Relaxed structures: ThCuPO

Biaxial strain was applied to ThCuPO in the (110) plane. Positive strain is tensile. The atoms and the rest of the lattice relaxed, so that the only stress is the imposed one.

ThCuPO (P4/nmm), relaxed in r2SCAN (VASP):
{"group": "P4/nmm", "origin": 2, "cell": {"a": 3.893, "c": 8.305}, "sites": [["Cu", "2a", 0.25, 0.75, 0], ["O", "2b", 0.25, 0.75, 0.5], ["P", "2c", 0.25, 0.25, 0.1682], ["Th", "2c", 0.25, 0.25, 0.6666]]}

ThCuPO (P4/nmm), relaxed in PBEsol (VASP):
{"group": "P4/nmm", "origin": 2, "cell": {"a": 3.867, "c": 8.166}, "sites": [["Cu", "2a", 0.25, 0.75, 0], ["O", "2b", 0.25, 0.75, 0.5], ["P", "2c", 0.25, 0.25, 0.1689], ["Th", "2c", 0.25, 0.25, 0.6683]]}

ThCuPO (P4/nmm), relaxed in GAM (VASP):
{"group": "P4/nmm", "origin": 2, "cell": {"a": 3.921, "c": 8.139}, "sites": [["Cu", "2a", 0.25, 0.75, 0], ["O", "2b", 0.25, 0.75, 0.5], ["P", "2c", 0.25, 0.25, 0.1679], ["Th", "2c", 0.25, 0.25, 0.6716]]}

ThCuPO (P4/nmm), -2% biaxial strain in the (110) plane, relaxed in r2SCAN (VASP):
{"group": "Cmme", "cell": {"a": 5.395, "b": 5.6, "c": 8.14}, "sites": [["Cu", "4a", 0.25, 0, 0], ["O", "4b", 0.25, 0, 0.5], ["P", "4g", 0, 0.25, 0.832], ["Th", "4g", 0, 0.25, 0.332]]}

ThCuPO (P4/nmm), -2% biaxial strain in the (110) plane, relaxed in PBEsol (VASP):
{"group": "Cmme", "cell": {"a": 5.359, "b": 5.561, "c": 8.003}, "sites": [["Cu", "4a", 0.25, 0, 0], ["O", "4b", 0.25, 0, 0.5], ["P", "4g", 0, 0.25, 0.831], ["Th", "4g", 0, 0.25, 0.3303]]}

ThCuPO (P4/nmm), -2% biaxial strain in the (110) plane, relaxed in GAM (VASP):
{"group": "Cmme", "cell": {"a": 5.434, "b": 5.624, "c": 7.976}, "sites": [["Cu", "4a", 0.25, 0, 0], ["O", "4b", 0.25, 0, 0.5], ["P", "4g", 0, 0.25, 0.8323], ["Th", "4g", 0, 0.25, 0.3267]]}

ThCuPO (P4/nmm), -1% biaxial strain in the (110) plane, relaxed in r2SCAN (VASP):
{"group": "Cmme", "cell": {"a": 5.451, "b": 5.551, "c": 8.223}, "sites": [["Cu", "4a", 0.25, 0, 0], ["O", "4b", 0.25, 0, 0.5], ["P", "4g", 0, 0.25, 0.8318], ["Th", "4g", 0, 0.25, 0.3326]]}

ThCuPO (P4/nmm), -1% biaxial strain in the (110) plane, relaxed in PBEsol (VASP):
{"group": "Cmme", "cell": {"a": 5.414, "b": 5.513, "c": 8.085}, "sites": [["Cu", "4a", 0.25, 0, 0], ["O", "4b", 0.25, 0, 0.5], ["P", "4g", 0, 0.25, 0.831], ["Th", "4g", 0, 0.25, 0.3309]]}

ThCuPO (P4/nmm), -1% biaxial strain in the (110) plane, relaxed in GAM (VASP):
{"group": "Cmme", "cell": {"a": 5.49, "b": 5.583, "c": 8.057}, "sites": [["Cu", "4a", 0.25, 0, 0], ["O", "4b", 0.25, 0, 0.5], ["P", "4g", 0, 0.25, 0.8322], ["Th", "4g", 0, 0.25, 0.3275]]}

ThCuPO (P4/nmm), +1% biaxial strain in the (110) plane, relaxed in r2SCAN (VASP):
{"group": "Cmme", "cell": {"a": 5.463, "b": 5.561, "c": 8.389}, "sites": [["Cu", "4a", 0.25, 0, 0], ["O", "4b", 0.25, 0, 0.5], ["P", "4g", 0, 0.25, 0.1682], ["Th", "4g", 0, 0.25, 0.6658]]}

ThCuPO (P4/nmm), +1% biaxial strain in the (110) plane, relaxed in PBEsol (VASP):
{"group": "Cmme", "cell": {"a": 5.427, "b": 5.523, "c": 8.248}, "sites": [["Cu", "4a", 0.25, 0, 0], ["O", "4b", 0.25, 0, 0.5], ["P", "4g", 0, 0.25, 0.1687], ["Th", "4g", 0, 0.25, 0.6675]]}

ThCuPO (P4/nmm), +1% biaxial strain in the (110) plane, relaxed in GAM (VASP):
{"group": "Cmme", "cell": {"a": 5.509, "b": 5.601, "c": 8.22}, "sites": [["Cu", "4a", 0.25, 0, 0], ["O", "4b", 0.25, 0, 0.5], ["P", "4g", 0, 0.25, 0.1679], ["Th", "4g", 0, 0.25, 0.6706]]}

ThCuPO (P4/nmm), +2% biaxial strain in the (110) plane, relaxed in r2SCAN (VASP):
{"group": "Cmme", "cell": {"a": 5.423, "b": 5.616, "c": 8.472}, "sites": [["Cu", "4a", 0.25, 0, 0], ["O", "4b", 0.25, 0, 0.5], ["P", "4g", 0, 0.25, 0.1682], ["Th", "4g", 0, 0.25, 0.6649]]}

ThCuPO (P4/nmm), +2% biaxial strain in the (110) plane, relaxed in PBEsol (VASP):
{"group": "Cmme", "cell": {"a": 5.388, "b": 5.578, "c": 8.33}, "sites": [["Cu", "4a", 0.25, 0, 0], ["O", "4b", 0.25, 0, 0.5], ["P", "4g", 0, 0.25, 0.1685], ["Th", "4g", 0, 0.25, 0.6667]]}

ThCuPO (P4/nmm), +2% biaxial strain in the (110) plane, relaxed in GAM (VASP):
{"group": "Cmme", "cell": {"a": 5.475, "b": 5.656, "c": 8.302}, "sites": [["Cu", "4a", 0.25, 0, 0], ["O", "4b", 0.25, 0, 0.5], ["P", "4g", 0, 0.25, 0.168], ["Th", "4g", 0, 0.25, 0.6695]]}

ThCuPO (P4/nmm), +2% biaxial strain in the (110) plane, other dimensions held, relaxed in r2SCAN (VASP):
{"group": "Cmme", "cell": {"a": 5.506, "b": 5.616, "c": 8.472}, "sites": [["Cu", "4a", 0.25, 0, 0], ["O", "4b", 0.25, 0, 0.5], ["P", "4g", 0, 0.25, 0.1684], ["Th", "4g", 0, 0.25, 0.6643]]}

ThCuPO (P4/nmm), +2% biaxial strain in the (110) plane, other dimensions held, relaxed in PBEsol (VASP):
{"group": "Cmme", "cell": {"a": 5.469, "b": 5.578, "c": 8.33}, "sites": [["Cu", "4a", 0.25, 0, 0], ["O", "4b", 0.25, 0, 0.5], ["P", "4g", 0, 0.25, 0.1686], ["Th", "4g", 0, 0.25, 0.666]]}

ThCuPO (P4/nmm), +2% biaxial strain in the (110) plane, other dimensions held, relaxed in GAM (VASP):
{"group": "Cmme", "cell": {"a": 5.545, "b": 5.656, "c": 8.302}, "sites": [["Cu", "4a", 0.25, 0, 0], ["O", "4b", 0.25, 0, 0.5], ["P", "4g", 0, 0.25, 0.1683], ["Th", "4g", 0, 0.25, 0.6689]]}
